Monoclinic CrPtNi3 from first principles

The starting structure is a calculated one from the Alexandria database (agm003712053).

Structure relaxed by r2SCAN in our DFT code. Also run on that structure: the hybrid HSE06 (our DFT code). Relaxed separately: PBEsol (our DFT code) and the machine-learned potential MACE-MPA-0.

Computing times, on virtual CPUs of a shared AMD EPYC server
Method | k-points | One run
r2SCAN (our DFT code) | 9×9×7 | 2.5 min on 1 CPU
r2SCAN (VASP) | 9×9×7 | not given
PBEsol (our DFT code) | 9×9×7 | 1.7 min on 4 CPUs
v2-sregTM (VASP) | 9×9×7 | not given
r2SCAN+rVV10 (our DFT code) | 9×9×7 | 71 s on 2 CPUs
HISS (our DFT code) | 9×9×7 | 96 s on 16 CPUs
HSE06 (our DFT code) | 9×9×7 | 67 s on 16 CPUs
MACE-MPA-0 | n/a | under 1 s on 1 CPU
One run is the wall time to compute the 10-atom cell from scratch, at fixed geometry with those k-points, plus any analysis of its bands, orbitals and charges, which differs between methods.

The properties listed below are for a state with no moment on Cr or Ni. HSE06 tends to make a metal's bands too wide and its moments too large, so a GGA is often nearer to measurement. The density of states is a broadened average over interpolated bands, and can be 20% or more from the value at the Fermi level itself. A review of the runs doubts the formation energy from r2SCAN (our DFT code), r2SCAN+rVV10 (our DFT code) and HSE06 (our DFT code), as a missing or small moment may come from starting with too little spin, or none.

The crystal is monoclinic (C2/m). Its primitive cell in POSCAR format:
CrPtNi3
1.0
6.4744 -1.8079 -0.0022
6.4744 1.8079 -0.0022
-0.9954 0 4.9515
Cr Ni Pt
2 6 2
Direct
0.0013 0.0013 0.2757
0.9987 0.9987 0.7243
0.1994 0.1994 0.8379
0.8006 0.8006 0.1621
0.2022 0.2022 0.3596
0.7978 0.7978 0.6404
0.4004 0.4004 0.45
0.5996 0.5996 0.55
0.3967 0.3967 0.9483
0.6033 0.6033 0.0517

Property | r2SCAN | HSE06 | PBEsol | MACE-MPA-0
Formation energy (eV/atom) | 0.030 | n/a | −0.072 | −0.065
Volume per atom (Å³) | 11.59 | n/a | 11.47 | 12.07
Bulk modulus (GPa) | n/a | n/a | n/a | 205
Density of states at E_F (states/eV per atom) | 1.45 | 0.81 | 1.50 | n/a
Highest phonon at Γ (cm⁻¹) | n/a | n/a | 277 | 227

It has no band gap in r2SCAN, and the states at the Fermi level are mainly Ni d and Cr d. It has none in HISS or HSE06 either.

At 0 K, PBEsol finds no imaginary vibration at the zone centre. In r2SCAN it is unstable against its elements.